Relaxed structures: EuZn2P2

In EuZn2P2, a fraction x of the P atoms was replaced by As. Every composition used one cell of 15 atoms with 6 of these sites, and the atoms and the lattice relaxed.

EuZn2As2 (P-3m1), spin-polarized, relaxed in PBEsol:
{"group": "P-3m1", "cell": {"a": 4.17, "c": 6.9}, "sites": [["As", "2d", "1/3", "2/3", 0.7376], ["Eu", "1a", 0, 0, 0], ["Zn", "2d", "1/3", "2/3", 0.3645]]}
